Relaxed structures: CaF2

In CaF2, one Ca atom in 8 was replaced by Ru or Te. All runs used one cell of 24 atoms, in which the atoms and the lattice relaxed.

CaF2 (Fm-3m), relaxed in PBE0-1/3 (our DFT code):
{"group": "Fm-3m", "cell": {"a": 5.449}, "sites": [["Ca", "4a", 0, 0, 0], ["F", "8c", 0.25, 0.25, 0.25]]}

Ru substituting for Ca in CaF2 (Fm-3m), 1 in 8, spin-polarized, relaxed in r2SCAN (our DFT code) (doubtful: the run may have ended in a false, metastable or unconverged electronic or spin state):
{"group": "Fm-3m", "cell": {"a": 10.874}, "sites": [["Ca", "4b", 0, 0, 0.5], ["Ca", "24d", 0, 0.25, 0.25], ["F", "32f", 0.1251, 0.1251, 0.3749], ["F", "32f", 0.1251, 0.1251, 0.1251], ["Ru", "4a", 0, 0, 0]]}

Ru substituting for Ca in CaF2 (Fm-3m), 1 in 8, spin-polarized, relaxed in PBEsol (our DFT code) (doubtful: the cell's symmetry or starting geometry may have kept it from a lower structure):
{"group": "Fm-3m", "cell": {"a": 10.833}, "sites": [["Ca", "4b", 0, 0, 0.5], ["Ca", "24d", 0, 0.25, 0.25], ["F", "32f", 0.125, 0.125, 0.125], ["F", "32f", 0.1252, 0.1252, 0.3748], ["Ru", "4a", 0, 0, 0]]}

Ru substituting for Ca in CaF2 (Fm-3m), 1 in 8, spin-polarized, relaxed in r2SCAN+rVV10 (our DFT code) (doubtful: the run may have ended in a false, metastable or unconverged electronic or spin state):
{"group": "Fm-3m", "cell": {"a": 10.829}, "sites": [["Ca", "4b", 0, 0, 0.5], ["Ca", "24d", 0, 0.25, 0.25], ["F", "32f", 0.1251, 0.1251, 0.3749], ["F", "32f", 0.1252, 0.1252, 0.1252], ["Ru", "4a", 0, 0, 0]]}

Ru substituting for Ca in CaF2 (Fm-3m), 1 in 8, spin-polarized, relaxed in HSE06 (VASP) (doubtful: the cell's symmetry or starting geometry may have kept it from a lower structure):
{"group": "Fm-3m", "cell": {"a": 10.945}, "sites": [["Ca", "4b", 0, 0, 0.5], ["Ca", "24d", 0, 0.25, 0.25], ["F", "32f", 0.125, 0.125, 0.125], ["F", "32f", 0.1251, 0.1251, 0.3749], ["Ru", "4a", 0, 0, 0]]}

Te substituting for Ca in CaF2 (Fm-3m), 1 in 8, spin-polarized, relaxed in r2SCAN (our DFT code):
{"group": "R-3m", "cell": {"a": 7.868, "c": 18.918}, "sites": [["Ca", "3b", 0, 0, 0.5], ["Ca", "9d", 0, 0.5, 0.5], ["Ca", "9e", 0, 0.5, 0], ["F", "6c", 0, 0, 0.1152], ["F", "6c", 0, 0, 0.38], ["F", "18h", 0.0054, 0.5027, 0.8699], ["F", "18h", 0.0355, 0.5177, 0.3792], ["Te", "3a", 0, 0, 0]]}

Te substituting for Ca in CaF2 (Fm-3m), 1 in 8, spin-polarized, relaxed in PBEsol (our DFT code):
{"group": "R-3m", "cell": {"a": 7.835, "c": 18.857}, "sites": [["Ca", "3b", 0, 0, 0.5], ["Ca", "9d", 0, 0.5, 0.5], ["Ca", "9e", 0, 0.5, 0], ["F", "6c", 0, 0, 0.1156], ["F", "6c", 0, 0, 0.38], ["F", "18h", 0.0056, 0.5028, 0.87], ["F", "18h", 0.0344, 0.5172, 0.3791], ["Te", "3a", 0, 0, 0]]}

Te substituting for Ca in CaF2 (Fm-3m), 1 in 8, spin-polarized, relaxed in r2SCAN+rVV10 (our DFT code):
{"group": "R-3m", "cell": {"a": 7.829, "c": 18.85}, "sites": [["Ca", "3b", 0, 0, 0.5], ["Ca", "9d", 0, 0.5, 0.5], ["Ca", "9e", 0, 0.5, 0], ["F", "6c", 0, 0, 0.1157], ["F", "6c", 0, 0, 0.3798], ["F", "18h", 0.005, 0.5025, 0.87], ["F", "18h", 0.0352, 0.5176, 0.3793], ["Te", "3a", 0, 0, 0]]}

Te substituting for Ca in CaF2 (Fm-3m), 1 in 8, spin-polarized, relaxed in PBE0-1/3 (our DFT code):
{"group": "R-3m", "cell": {"a": 7.89, "c": 18.92}, "sites": [["Ca", "3b", 0, 0, 0.5], ["Ca", "9d", 0, 0.5, 0.5], ["Ca", "9e", 0, 0.5, 0], ["F", "6c", 0, 0, 0.1136], ["F", "6c", 0, 0, 0.3805], ["F", "18h", 0.0065, 0.5033, 0.8694], ["F", "18h", 0.0352, 0.5176, 0.379], ["Te", "3a", 0, 0, 0]]}

Te substituting for Ca in CaF2 (Fm-3m), 1 in 8, spin-polarized, relaxed in HSE06 (our DFT code):
{"group": "R-3m", "cell": {"a": 7.917, "c": 18.979}, "sites": [["Ca", "3b", 0, 0, 0.5], ["Ca", "9d", 0, 0.5, 0.5], ["Ca", "9e", 0, 0.5, 0], ["F", "6c", 0, 0, 0.1137], ["F", "6c", 0, 0, 0.3806], ["F", "18h", 0.0068, 0.5034, 0.8694], ["F", "18h", 0.0353, 0.5176, 0.379], ["Te", "3a", 0, 0, 0]]}
